Relaxed structures from a DFT study of interstitial B in TiO2 (I41/amd)

They can include metastable forms and reference structures, such as a clean host or a free molecule. Learned potentials proposed many of the starting structures, and made any amorphous part.

A periodic cell (BO48Ti24, charge +3), relaxed in r2SCAN:
73
Lattice="0 0 9.58 -7.5551 7.5551 0 -9.4438 -1.8888 4.79" pbc="T T T"
Ti -3.752 2.86 1.193
Ti -7.503 6.665 1.197
O -5.687 2.934 1.566
O -9.444 6.128 1.708
O -7.568 2.754 3.174
O -3.801 2.809 3.165
O -11.321 6.691 3.171
O -7.581 6.728 3.176
Ti -5.658 -0.939 3.607
Ti -5.678 2.83 3.608
Ti -9.437 2.802 3.696
Ti -9.457 6.64 3.703
O -9.421 0.916 4.024
O -5.664 0.945 4
O -1.915 0.979 4.025
O -13.188 4.717 3.986
O -9.44 4.726 4.046
O -5.697 4.73 3.988
O -9.577 -0.983 5.616
O -5.699 -0.953 5.573
O -13.189 2.83 5.562
O -9.449 2.819 5.611
O -5.646 2.843 5.576
O -9.452 6.627 5.615
Ti -9.444 0.928 6.014
Ti -5.669 0.945 5.984
Ti -1.891 0.962 6.007
Ti -13.242 4.723 5.957
Ti -9.442 4.721 5.985
Ti -5.647 4.721 5.956
O -7.565 0.923 6.391
O -11.337 0.984 6.406
O -3.771 0.978 6.389
O -15.152 4.583 6.354
O -11.351 4.728 6.355
O -7.541 4.73 6.36
O -9.448 4.719 7.923
O -5.637 4.692 7.944
O -13.258 4.755 7.941
O -5.667 0.941 7.963
O -1.883 0.907 7.978
O -9.452 0.978 7.98
Ti -11.366 4.734 8.267
Ti -7.525 4.713 8.275
Ti -3.78 0.938 8.355
Ti -11.35 0.975 8.365
Ti -7.551 0.955 8.36
Ti -15.142 4.735 8.393
O -7.534 -0.921 8.798
O -7.476 2.846 8.796
O -3.795 2.81 8.799
O -11.448 2.857 8.793
O -11.411 6.599 8.795
O -7.451 6.595 8.794
O -10.848 4.719 10.261
O -8.033 4.72 10.266
O -3.683 0.923 10.404
O -11.204 0.986 10.405
O -7.648 0.963 10.402
O -15.156 4.724 10.351
Ti -7.582 -0.973 10.769
Ti -11.387 2.779 10.77
Ti -7.481 2.757 10.775
B -9.45 4.729 10.774
Ti -11.409 6.687 10.772
O -5.645 -1.047 11.138
O -13.183 2.977 11.144
O -9.441 -0.971 11.193
O -9.441 3.31 11.283
O -7.533 -0.925 12.742
O -11.315 2.729 12.754
Ti -9.432 -0.971 13.15
Ti -13.195 2.823 13.187

A periodic cell (BO48Ti24, charge +1), relaxed in r2SCAN:
73
Lattice="0 0 9.58 -7.5551 7.5551 0 -9.4438 -1.8888 4.79" pbc="T T T"
Ti -7.528 6.541 1.149
Ti -3.712 2.855 1.251
O -5.641 2.839 1.611
O -9.418 6.619 1.566
O -7.536 6.655 3.136
O -7.569 2.776 3.185
O -3.815 2.763 3.226
O -11.328 6.627 3.182
Ti -9.459 2.868 3.503
Ti -9.42 6.602 3.524
Ti -5.644 -0.965 3.595
Ti -5.692 2.772 3.598
O -9.438 0.787 3.886
O -9.392 4.752 3.872
O -5.742 0.906 4.021
O -1.939 0.93 3.995
O -13.176 4.708 4.012
O -5.699 4.672 3.991
B -9.432 0.323 5.174
O -9.42 -1.022 5.375
O -9.581 3.014 5.44
O -9.438 6.616 5.525
O -5.784 -0.947 5.594
O -13.203 2.824 5.592
O -5.646 2.796 5.587
Ti -5.736 0.929 6.038
Ti -1.983 0.941 5.975
Ti -13.216 4.727 5.982
Ti -5.653 4.67 5.994
Ti -9.459 4.828 5.968
O -3.83 0.882 6.391
O -15.114 4.669 6.367
O -7.56 4.67 6.384
O -11.347 4.835 6.4
O -11.289 1.086 6.57
O -7.594 1.107 6.566
Ti -9.427 1.683 6.687
O -1.896 0.861 7.918
O -9.459 4.567 7.923
O -5.636 0.901 8.028
O -13.227 4.667 7.972
O -5.659 4.655 7.978
Ti -7.546 4.597 8.348
O -9.443 0.925 8.421
Ti -3.764 0.942 8.404
Ti -15.115 4.632 8.362
Ti -11.355 4.714 8.387
Ti -7.487 0.824 8.532
Ti -11.421 0.882 8.518
O -7.597 6.481 8.705
O -7.476 -1.018 8.792
O -11.373 2.832 8.817
O -7.518 2.78 8.83
O -3.709 2.822 8.811
O -11.308 6.598 8.801
O -3.72 0.955 10.388
O -15.108 4.652 10.355
O -11.305 4.723 10.384
O -7.567 4.687 10.377
O -11.436 0.922 10.46
O -7.469 0.88 10.459
Ti -7.486 -1.041 10.772
Ti -7.512 2.799 10.792
Ti -11.347 2.864 10.77
Ti -11.305 6.625 10.769
O -9.445 -1.026 11.053
O -9.441 2.792 11.15
O -5.631 -0.986 11.176
O -13.225 2.85 11.194
O -7.543 -1.091 12.716
O -11.33 2.82 12.759
Ti -9.437 -1.195 12.913
Ti -13.212 2.807 13.184

A periodic cell (BO48Ti24, charge +2, atomic moments summing to 0.9 μB), relaxed in r2SCAN:
73
Lattice="0 0 9.58 -7.5551 7.5551 0 -9.4438 -1.8888 4.79" pbc="T T T"
Ti -3.726 2.847 1.222
Ti -7.526 6.49 1.179
O -5.631 2.845 1.593
O -9.422 6.627 1.57
O -7.536 6.612 3.139
O -7.561 2.781 3.17
O -3.797 2.759 3.189
O -11.328 6.639 3.179
Ti -9.456 2.926 3.509
Ti -9.425 6.633 3.521
Ti -5.643 -0.968 3.589
Ti -5.693 2.774 3.585
O -9.409 4.767 3.88
O -9.416 0.832 3.98
O -5.727 0.909 4.011
O -1.9 0.941 3.993
O -13.175 4.706 4.006
O -5.672 4.663 3.995
B -9.399 0.271 5.187
O -9.394 -1.011 5.467
O -9.544 3.023 5.455
O -9.441 6.634 5.528
O -5.806 -0.949 5.583
O -13.155 2.816 5.592
O -5.687 2.789 5.586
Ti -5.741 0.919 6.016
Ti -1.989 0.943 5.987
Ti -13.21 4.721 5.976
Ti -5.649 4.665 5.997
Ti -9.456 4.848 5.969
O -3.844 0.877 6.375
O -15.108 4.638 6.366
O -7.553 4.714 6.39
O -11.343 4.855 6.395
O -11.206 1.041 6.538
O -7.695 1.053 6.523
Ti -9.444 1.761 6.771
O -1.903 0.911 7.929
O -9.458 4.481 7.904
O -5.667 0.893 7.989
O -13.224 4.681 7.968
O -5.659 4.669 7.983
Ti -7.537 4.599 8.345
Ti -3.779 0.936 8.394
Ti -15.105 4.619 8.359
Ti -11.357 4.713 8.381
Ti -7.485 0.806 8.539
Ti -11.44 0.889 8.525
O -9.446 1.022 8.473
O -7.629 6.498 8.728
O -7.521 -1.024 8.784
O -11.399 2.83 8.802
O -7.494 2.776 8.805
O -3.741 2.818 8.799
O -11.294 6.598 8.789
O -7.459 0.873 10.448
O -3.73 0.949 10.372
O -15.098 4.65 10.352
O -11.298 4.721 10.376
O -7.575 4.673 10.374
O -11.448 0.922 10.45
Ti -7.484 -1.063 10.773
Ti -7.516 2.777 10.779
Ti -11.341 2.866 10.768
Ti -11.305 6.618 10.766
O -9.449 -1.032 11.077
O -9.437 2.79 11.148
O -5.636 -0.999 11.174
O -13.221 2.844 11.197
O -7.557 -1.073 12.724
O -11.32 2.809 12.755
Ti -9.445 -1.201 12.919
Ti -13.208 2.81 13.176

A periodic cell (BO48Ti24, charge +3), relaxed in r2SCAN:
73
Lattice="0 0 9.58 -7.5551 7.5551 0 -9.4438 -1.8888 4.79" pbc="T T T"
Ti -3.74 2.791 1.185
Ti -7.546 6.635 1.17
O -5.628 2.856 1.599
O -9.428 6.636 1.609
O -3.745 2.57 3.136
O -7.484 2.996 3.21
O -7.562 6.489 3.198
O -11.332 6.655 3.168
Ti -5.674 -0.926 3.571
Ti -5.601 2.741 3.566
Ti -9.34 2.844 3.6
Ti -9.48 6.592 3.592
O -5.033 4.721 3.908
O -5.724 0.946 3.988
O -1.772 0.934 3.984
O -9.356 0.973 3.993
O -13.179 4.742 4.015
O -9.484 4.738 4.009
O -5.7 2.901 5.528
O -9.435 -0.919 5.585
O -5.642 -0.906 5.58
O -13.203 2.846 5.62
O -9.419 2.859 5.572
O -9.463 6.639 5.588
Ti -13.205 4.773 5.908
Ti -9.426 0.974 5.986
Ti -5.668 0.979 6.01
Ti -1.86 0.956 5.996
Ti -9.427 4.728 5.958
Ti -5.643 4.739 6.083
O -11.308 0.965 6.378
O -7.548 0.978 6.417
O -3.764 1.039 6.36
O -15.076 4.794 6.426
O -11.333 4.773 6.433
O -7.542 4.779 6.396
O -5.653 0.95 7.965
O -1.872 0.988 7.959
O -9.454 1.109 7.995
O -9.404 4.594 7.994
O -5.638 4.749 7.982
O -13.209 4.66 8.096
Ti -3.773 1.007 8.342
Ti -11.311 0.84 8.363
Ti -7.56 1.044 8.385
Ti -7.519 4.763 8.4
Ti -15.251 4.903 8.38
Ti -11.166 4.873 8.378
B -13.197 3.321 8.503
O -11.928 2.839 8.689
O -11.283 6.639 8.741
O -7.606 -0.886 8.762
O -7.464 2.871 8.808
O -3.759 2.853 8.777
O -7.571 6.633 8.786
O -3.776 0.927 10.321
O -11.257 1.011 10.31
O -15.157 4.697 10.301
O -11.226 4.689 10.315
O -7.517 0.96 10.387
O -7.519 4.754 10.362
Ti -7.548 -0.907 10.795
Ti -7.499 2.871 10.787
Ti -11.312 6.616 10.783
Ti -11.293 2.825 10.9
O -5.65 -0.997 11.167
O -9.425 -0.918 11.186
O -9.39 2.844 11.2
O -13.187 2.885 11.238
O -7.539 -0.974 12.752
O -11.294 2.818 12.786
Ti -9.441 -0.905 13.173
Ti -13.177 2.831 13.226

A periodic cell (BO96Ti48, charge +3), relaxed in r2SCAN:
145
Lattice="0 -7.5551 9.58 0 7.5551 9.58 -11.3326 -7.5551 0" pbc="T T T"
O -3.749 -2.826 0.804
Ti -11.31 -8.504 1.222
Ti -7.53 -4.727 1.192
O -5.647 -4.729 1.609
O -1.883 -0.873 1.592
O -11.328 -8.488 3.182
O -7.532 -4.717 3.192
O -3.765 -4.719 3.197
O -3.771 -0.931 3.181
Ti -9.427 -8.483 3.602
Ti -9.377 -4.722 3.614
Ti -5.646 -4.73 3.597
Ti -1.884 -0.898 3.573
O -9.424 -6.608 4.008
O -5.654 -6.61 4.002
O -5.653 -2.829 4.005
O -1.885 -2.826 3.996
O -1.882 0.952 4.003
O -9.449 -8.496 5.593
O -9.414 -4.72 5.584
O -5.656 -4.718 5.577
O -1.886 -4.728 5.608
O -5.653 -0.942 5.593
O -1.884 -0.929 5.58
O -1.885 2.832 5.591
Ti -1.888 -2.81 5.878
Ti -9.424 -10.388 5.954
Ti -9.425 -6.609 6
Ti -5.658 -6.602 5.988
Ti -9.443 -2.825 5.975
Ti -5.682 -2.836 5.951
Ti -5.673 0.944 6
Ti -1.883 0.95 6.007
O -11.322 -6.591 6.402
O -7.534 -6.627 6.411
O -3.767 -6.608 6.382
O -11.331 -2.845 6.402
O -7.549 -2.806 6.4
O -3.755 -2.798 6.427
O -0.019 -2.798 6.429
O -3.776 0.962 6.402
O -1.883 -6.885 7.919
O -9.414 -10.501 7.998
O -9.433 -6.607 7.986
O -5.624 -6.495 7.996
O -5.691 -2.952 7.996
O -9.454 -2.858 7.974
O -1.883 0.935 7.984
O -5.666 0.951 7.985
O -1.883 4.752 7.985
O -1.888 -2.925 8.091
Ti -7.489 -10.393 8.397
Ti -11.171 -10.246 8.376
Ti -3.753 -6.734 8.352
Ti -11.317 -6.564 8.375
Ti -7.535 -6.606 8.392
Ti -7.615 -2.841 8.396
Ti -3.934 -2.69 8.377
Ti -7.56 0.948 8.39
Ti -3.779 0.993 8.373
Ti -0.005 4.693 8.384
B -1.883 -4.256 8.499
O -3.156 -4.744 8.69
O -0.612 -4.74 8.683
O -11.312 -8.483 8.764
O -7.532 -8.501 8.784
O -3.837 -8.523 8.793
O -7.593 -4.726 8.801
O -11.26 -0.969 8.793
O -7.567 -0.947 8.781
O -3.796 -0.927 8.761
O -3.76 2.836 8.804
O -0.008 2.835 8.806
O -11.28 -14.12 10.312
O -11.247 -10.446 10.308
O -3.821 -6.565 10.316
O -3.853 -2.89 10.306
O -7.538 -10.389 10.373
O -7.545 -6.615 10.377
O -7.565 -2.834 10.373
O -7.552 0.939 10.374
O -3.757 0.925 10.374
O -0.008 0.925 10.375
O -0.016 4.729 10.385
Ti -11.316 -8.502 10.804
Ti -7.548 -8.501 10.776
Ti -3.788 -8.502 10.8
Ti -7.569 -4.728 10.775
Ti -7.549 -0.946 10.775
Ti -3.783 -0.945 10.803
Ti -3.767 2.83 10.8
Ti 0 2.828 10.804
Ti -11.307 -12.297 10.894
Ti -3.792 -4.739 10.892
O -9.422 -12.283 11.188
O -9.436 -8.506 11.183
O -5.661 -8.495 11.195
O -9.452 -4.729 11.192
O -5.676 -4.723 11.188
O -1.883 -4.693 11.224
O -5.663 -0.953 11.182
O -1.883 -1.039 11.154
O -9.438 -0.936 11.194
O -1.883 2.818 11.204
O -11.329 -8.51 12.747
O -3.771 -0.954 12.746
O -11.313 -12.296 12.777
O -7.551 -8.501 12.771
O -7.567 -4.716 12.774
O -3.786 -4.74 12.777
O -7.548 -0.947 12.77
O -0.003 2.838 12.78
Ti -9.425 -8.494 13.179
Ti -5.673 -8.484 13.182
Ti -9.454 -4.725 13.179
Ti -5.721 -4.72 13.195
Ti -1.884 -4.721 13.199
Ti -1.884 -0.975 13.152
Ti -5.675 -0.941 13.179
Ti -1.885 2.798 13.183
O -9.442 -10.386 13.58
O -9.445 -6.608 13.582
O -5.674 -6.608 13.588
O -9.446 -2.826 13.587
O -5.657 -2.831 13.582
O -1.883 -2.85 13.574
O -1.883 0.927 13.555
O -1.884 -0.969 15.124
O -9.455 -8.494 15.165
O -9.447 -4.714 15.159
O -5.687 -4.72 15.165
O -5.646 -0.94 15.166
Ti -1.882 0.899 15.535
Ti -9.442 -6.6 15.564
Ti -5.66 -2.825 15.559
Ti -1.883 -2.838 15.571
O -7.566 -6.629 15.989
O -7.555 -2.806 15.981
O -3.769 -2.844 15.982
O 0 0.947 15.959
O -9.475 -6.494 17.574
O -5.648 -2.856 17.556
Ti -0.007 0.818 17.932
Ti -3.761 -2.858 17.963
O -7.51 -4.724 18.379

A periodic cell (BO48Ti24, charge +3), relaxed in r2SCAN:
73
Lattice="0 0 9.58 -7.5551 7.5551 0 -9.4438 -1.8888 4.79" pbc="T T T"
Ti -3.763 2.862 1.187
Ti -7.597 6.684 1.199
O -5.66 3.014 1.597
O -9.454 6.877 1.62
O -7.629 2.789 3.108
O -3.807 2.77 3.171
O -7.571 6.596 3.167
O -11.335 6.653 3.189
Ti -5.664 -0.949 3.59
Ti -5.669 2.831 3.588
Ti -9.471 6.73 3.561
Ti -9.436 2.776 3.66
O -9.452 0.923 3.984
O -5.702 0.944 3.984
O -1.856 0.995 4.016
O -13.169 4.718 4.008
O -9.455 4.749 3.971
O -5.687 4.709 4.011
O -9.445 2.826 5.532
O -5.669 -0.96 5.579
O -9.387 -0.932 5.587
O -13.105 2.847 5.57
O -5.704 2.842 5.584
O -9.441 6.634 5.578
Ti -9.445 4.762 5.814
Ti -9.426 0.926 6.01
Ti -5.656 0.933 5.975
Ti -1.876 0.931 6.02
Ti -13.283 4.724 5.98
Ti -5.672 4.702 5.978
O -15.134 4.593 6.347
O -11.328 0.921 6.403
O -7.556 0.953 6.402
O -3.776 0.978 6.383
O -7.657 4.728 6.503
O -11.222 4.754 6.487
O -5.66 0.888 7.948
O -1.886 0.887 7.987
O -9.445 1.065 7.986
O -5.622 4.729 7.985
O -13.266 4.766 7.957
Ti -11.422 4.753 8.339
Ti -7.534 0.934 8.36
Ti -11.347 0.982 8.351
Ti -3.789 0.962 8.359
Ti -15.17 4.71 8.373
Ti -7.458 4.718 8.366
O -9.447 4.409 8.528
O -7.588 -0.949 8.776
O -7.32 2.832 8.833
O -3.753 2.846 8.771
O -11.589 2.855 8.816
O -11.371 6.599 8.811
O -7.504 6.591 8.807
B -9.451 4.267 10.013
O -11.328 0.941 10.397
O -7.492 0.899 10.4
O -3.883 0.975 10.362
O -15.219 4.692 10.35
O -10.808 4.755 10.412
O -8.079 4.752 10.411
Ti -11.433 2.722 10.733
Ti -7.452 2.688 10.748
O -9.441 2.925 10.673
Ti -7.537 -1.017 10.769
Ti -11.335 6.707 10.777
O -5.636 -1.108 11.153
O -9.434 -0.927 11.192
O -13.248 2.953 11.163
O -7.534 -0.971 12.743
O -11.265 2.803 12.672
Ti -9.422 -0.962 13.144
Ti -13.159 2.853 13.179

A periodic cell (BO48Ti24, charge +3), relaxed in HSE06:
73
Lattice="0 0 9.58 -7.5551 7.5551 0 -9.4438 -1.8888 4.79" pbc="T T T"
Ti -3.745 2.796 1.188
Ti -7.544 6.637 1.166
O -5.635 2.849 1.611
O -9.425 6.639 1.624
O -3.747 2.579 3.124
O -7.483 2.963 3.202
O -7.556 6.516 3.187
O -11.326 6.644 3.16
Ti -5.673 -0.928 3.569
Ti -5.599 2.722 3.567
Ti -9.34 2.841 3.6
Ti -9.477 6.588 3.597
O -5.026 4.719 3.912
O -5.703 0.942 3.998
O -1.789 0.934 4
O -9.364 0.972 4.004
O -13.182 4.74 4.029
O -9.465 4.74 4.024
O -5.699 2.903 5.517
O -9.436 -0.918 5.57
O -5.646 -0.906 5.566
O -13.204 2.849 5.599
O -9.425 2.86 5.562
O -9.457 6.64 5.58
Ti -13.203 4.774 5.902
Ti -9.431 0.974 5.983
Ti -5.668 0.974 6.015
Ti -1.857 0.953 6.004
Ti -9.427 4.727 5.961
Ti -5.646 4.74 6.084
O -11.312 0.957 6.386
O -7.551 0.981 6.426
O -3.764 1.03 6.378
O -15.072 4.804 6.434
O -11.335 4.784 6.446
O -7.544 4.772 6.411
O -5.651 0.957 7.952
O -1.869 0.983 7.95
O -9.456 1.082 7.982
O -9.405 4.625 7.99
O -5.638 4.74 7.963
O -13.208 4.649 8.089
Ti -3.772 1.01 8.343
Ti -11.316 0.822 8.359
Ti -7.561 1.049 8.381
Ti -7.518 4.762 8.403
Ti -15.255 4.917 8.377
Ti -11.16 4.89 8.383
B -13.2 3.32 8.505
O -11.931 2.841 8.688
O -7.599 -0.888 8.768
O -7.481 2.868 8.819
O -3.755 2.85 8.788
O -11.283 6.638 8.757
O -7.556 6.631 8.797
O -3.776 0.93 10.318
O -11.263 1.016 10.298
O -15.159 4.696 10.287
O -11.229 4.691 10.306
O -7.522 0.958 10.37
O -7.52 4.754 10.354
Ti -7.547 -0.903 10.795
Ti -7.504 2.869 10.788
Ti -11.307 6.624 10.79
Ti -11.297 2.83 10.897
O -5.646 -0.984 11.179
O -9.423 -0.915 11.197
O -9.395 2.842 11.215
O -13.192 2.886 11.249
O -7.534 -0.963 12.738
O -11.296 2.821 12.763
Ti -9.439 -0.905 13.174
Ti -13.176 2.825 13.217

A periodic cell (BO48Ti24, charge +2, net moment 1 μB), relaxed in HSE06:
73
Lattice="0 0 9.58 -7.5551 7.5551 0 -9.4438 -1.8888 4.79" pbc="T T T"
Ti -3.752 2.871 1.195
Ti -7.495 6.678 1.198
O -5.7 2.927 1.573
O -9.45 6.13 1.705
O -7.572 2.751 3.159
O -3.807 2.821 3.155
O -11.32 6.697 3.16
O -7.581 6.711 3.165
Ti -5.653 -0.938 3.621
Ti -5.675 2.829 3.617
Ti -9.434 2.805 3.703
Ti -9.45 6.636 3.709
O -9.429 0.915 4.031
O -5.669 0.942 4.009
O -1.905 0.971 4.033
O -13.185 4.713 3.992
O -5.707 4.727 3.993
O -9.449 4.721 4.054
O -13.197 2.825 5.546
O -9.551 -0.986 5.608
O -5.688 -0.956 5.564
O -9.436 2.814 5.593
O -5.639 2.844 5.565
O -9.443 6.63 5.598
Ti -9.447 0.936 6.016
Ti -5.675 0.951 5.986
Ti -1.898 0.964 6.01
Ti -13.241 4.728 5.96
Ti -9.45 4.726 5.987
Ti -5.659 4.726 5.953
O -7.568 0.919 6.402
O -11.347 0.973 6.418
O -3.766 0.964 6.405
O -15.16 4.608 6.361
O -11.353 4.716 6.371
O -7.536 4.719 6.375
O -13.253 4.74 7.933
O -9.441 4.724 7.913
O -5.633 4.702 7.932
O -5.663 0.946 7.956
O -1.879 0.908 7.973
O -9.451 0.984 7.971
Ti -11.36 4.73 8.261
Ti -7.528 4.711 8.267
Ti -7.551 0.95 8.352
Ti -3.782 0.935 8.352
Ti -11.349 0.967 8.363
Ti -15.133 4.733 8.395
O -7.545 -0.917 8.808
O -7.477 2.849 8.806
O -3.791 2.808 8.808
O -11.427 2.854 8.8
O -11.408 6.6 8.806
O -7.456 6.595 8.802
O -15.138 4.734 10.339
O -10.853 4.723 10.263
O -8.037 4.725 10.265
O -3.702 0.923 10.397
O -11.23 0.989 10.397
O -7.637 0.973 10.393
Ti -7.591 -0.974 10.77
Ti -11.4 2.771 10.769
Ti -7.475 2.751 10.772
B -9.454 4.731 10.772
Ti -11.425 6.702 10.773
O -13.176 2.951 11.148
O -9.433 -0.971 11.209
O -5.64 -1.035 11.151
O -9.444 3.313 11.282
O -7.528 -0.927 12.735
O -11.314 2.732 12.742
Ti -9.427 -0.97 13.15
Ti -13.196 2.821 13.185

A periodic cell (BO48Ti24, charge +1), relaxed in HSE06:
73
Lattice="0 0 9.58 -7.5551 7.5551 0 -9.4438 -1.8888 4.79" pbc="T T T"
Ti -3.727 2.856 1.249
Ti -7.529 6.52 1.161
O -5.652 2.839 1.627
O -9.421 6.618 1.581
O -7.537 6.639 3.129
O -7.57 2.78 3.18
O -3.819 2.764 3.216
O -11.33 6.62 3.17
Ti -9.456 2.894 3.515
Ti -9.424 6.604 3.526
Ti -5.642 -0.967 3.596
Ti -5.691 2.774 3.602
O -9.433 0.761 3.874
O -9.402 4.766 3.89
O -5.729 0.905 4.03
O -1.943 0.934 4.009
O -13.176 4.705 4.024
O -5.695 4.676 4.002
B -9.43 0.297 5.151
O -9.419 -1.045 5.347
O -9.55 3.025 5.447
O -9.452 6.618 5.523
O -5.768 -0.944 5.585
O -13.215 2.821 5.582
O -5.654 2.803 5.579
Ti -5.727 0.934 6.035
Ti -1.985 0.948 5.978
Ti -13.217 4.726 5.982
Ti -5.651 4.679 5.994
Ti -9.461 4.838 5.979
O -3.827 0.906 6.401
O -15.117 4.672 6.38
O -7.557 4.692 6.397
O -11.352 4.819 6.41
O -11.308 1.107 6.579
O -7.584 1.118 6.577
Ti -9.431 1.664 6.658
O -1.899 0.843 7.905
O -9.458 4.582 7.918
O -5.63 0.892 8.017
O -5.656 4.646 7.966
O -13.225 4.663 7.96
Ti -7.544 4.595 8.344
O -9.441 0.926 8.373
Ti -3.767 0.936 8.407
Ti -15.112 4.634 8.364
Ti -11.355 4.71 8.389
Ti -7.486 0.829 8.525
Ti -11.421 0.884 8.508
O -7.582 6.468 8.717
O -7.477 -1.012 8.802
O -11.371 2.833 8.838
O -7.517 2.786 8.85
O -3.712 2.817 8.822
O -11.312 6.593 8.815
O -15.1 4.66 10.344
O -11.424 0.924 10.439
O -7.481 0.886 10.438
O -3.728 0.955 10.378
O -11.317 4.723 10.374
O -7.562 4.689 10.371
Ti -7.48 -1.037 10.77
Ti -7.518 2.798 10.796
Ti -11.347 2.867 10.776
Ti -11.31 6.621 10.771
O -9.443 -1.035 11.07
O -5.634 -0.975 11.188
O -13.224 2.85 11.21
O -9.445 2.815 11.174
O -7.539 -1.099 12.698
O -11.324 2.82 12.757
Ti -9.436 -1.221 12.905
Ti -13.213 2.802 13.187

A periodic cell (BO48Ti24, charge +2, net moment 1 μB), relaxed in HSE06:
73
Lattice="0 0 9.58 -7.5551 7.5551 0 -9.4438 -1.8888 4.79" pbc="T T T"
Ti -3.766 2.849 1.223
Ti -7.517 6.444 1.204
O -5.647 2.823 1.615
O -9.424 6.636 1.587
O -7.539 6.591 3.138
O -7.565 2.797 3.17
O -3.812 2.771 3.194
O -11.334 6.638 3.166
Ti -9.458 2.985 3.52
Ti -9.439 6.652 3.518
Ti -5.646 -0.97 3.592
Ti -5.708 2.778 3.601
O -9.373 0.799 3.95
O -9.433 4.784 3.889
O -5.731 0.908 4.023
O -1.903 0.954 4
O -13.174 4.705 4.023
O -5.666 4.672 4.01
B -9.327 0.199 5.114
O -9.363 -1.056 5.435
O -9.478 3.043 5.477
O -9.48 6.637 5.525
O -5.77 -0.948 5.574
O -13.196 2.81 5.584
O -5.703 2.795 5.58
Ti -5.724 0.923 6.013
Ti -1.991 0.959 5.99
Ti -13.21 4.72 5.976
Ti -5.643 4.674 5.998
Ti -9.459 4.866 6.007
O -3.841 0.923 6.385
O -15.106 4.649 6.387
O -7.543 4.74 6.409
O -11.352 4.805 6.411
O -7.682 1.03 6.519
O -11.253 1.056 6.55
Ti -9.469 1.676 6.684
O -1.904 0.882 7.915
O -9.457 4.574 7.919
O -5.668 0.889 7.981
O -13.226 4.689 7.963
O -5.648 4.656 7.97
Ti -7.527 4.586 8.333
Ti -3.782 0.935 8.403
O -9.452 1.048 8.402
Ti -15.1 4.626 8.365
Ti -11.367 4.713 8.39
Ti -7.497 0.814 8.512
Ti -11.456 0.905 8.508
O -7.597 6.472 8.735
O -7.529 -1.011 8.792
O -11.4 2.845 8.835
O -7.492 2.786 8.829
O -3.736 2.815 8.814
O -11.311 6.601 8.806
O -15.071 4.658 10.345
O -11.415 0.926 10.434
O -7.498 0.879 10.423
O -3.738 0.952 10.36
O -11.319 4.727 10.379
O -7.561 4.669 10.383
Ti -7.467 -1.056 10.771
Ti -7.532 2.76 10.788
Ti -11.34 2.872 10.777
Ti -11.304 6.62 10.764
O -9.448 -1.067 11.081
O -5.638 -0.966 11.181
O -13.214 2.833 11.216
O -9.439 2.829 11.175
O -7.55 -1.094 12.701
O -11.312 2.809 12.766
Ti -9.444 -1.263 12.89
Ti -13.205 2.805 13.182

A periodic cell (BO48Ti24, charge +3), relaxed in DD-RSH-CAM:
73
Lattice="0 0 9.58 -7.5551 7.5551 0 -9.4438 -1.8888 4.79" pbc="T T T"
Ti -3.742 2.794 1.183
Ti -7.541 6.64 1.17
O -5.634 2.845 1.617
O -9.422 6.629 1.63
O -3.748 2.6 3.11
O -11.323 6.622 3.148
O -7.487 2.935 3.191
O -7.555 6.549 3.182
Ti -5.669 -0.931 3.571
Ti -5.597 2.718 3.567
Ti -9.344 2.837 3.603
Ti -9.473 6.588 3.596
O -5.018 4.719 3.923
O -5.676 0.94 4.004
O -1.821 0.936 4.008
O -9.381 0.972 4.017
O -13.192 4.74 4.036
O -9.441 4.74 4.035
O -5.698 2.903 5.505
O -9.433 -0.919 5.556
O -5.652 -0.904 5.558
O -13.203 2.845 5.585
O -9.433 2.862 5.559
O -9.448 6.638 5.566
Ti -13.205 4.772 5.9
Ti -1.857 0.949 6.002
Ti -9.433 0.973 5.985
Ti -5.668 0.974 6.011
Ti -9.423 4.73 5.966
Ti -5.645 4.735 6.084
O -11.312 0.953 6.397
O -7.55 0.988 6.431
O -3.764 1.022 6.394
O -15.067 4.799 6.446
O -11.337 4.784 6.449
O -7.543 4.758 6.424
O -5.653 0.974 7.94
O -1.869 0.977 7.938
O -9.458 1.058 7.969
O -9.409 4.662 7.983
O -5.64 4.734 7.958
O -13.21 4.632 8.083
Ti -3.769 1.012 8.343
Ti -11.323 0.821 8.359
Ti -7.565 1.049 8.376
Ti -7.52 4.762 8.402
Ti -15.249 4.925 8.38
Ti -11.169 4.896 8.379
B -13.2 3.316 8.511
O -11.936 2.843 8.7
O -7.576 -0.885 8.78
O -7.507 2.869 8.826
O -3.75 2.852 8.795
O -11.302 6.642 8.766
O -7.541 6.633 8.812
O -3.77 0.928 10.311
O -11.26 1.016 10.29
O -15.16 4.692 10.282
O -11.231 4.687 10.292
O -7.511 4.754 10.348
O -7.524 0.959 10.356
Ti -7.547 -0.898 10.797
Ti -7.505 2.868 10.789
Ti -11.306 6.626 10.789
Ti -11.297 2.829 10.897
O -5.645 -0.979 11.193
O -9.423 -0.917 11.206
O -9.394 2.849 11.229
O -13.193 2.881 11.256
O -7.533 -0.945 12.728
O -11.298 2.831 12.756
Ti -9.438 -0.904 13.175
Ti -13.178 2.826 13.211
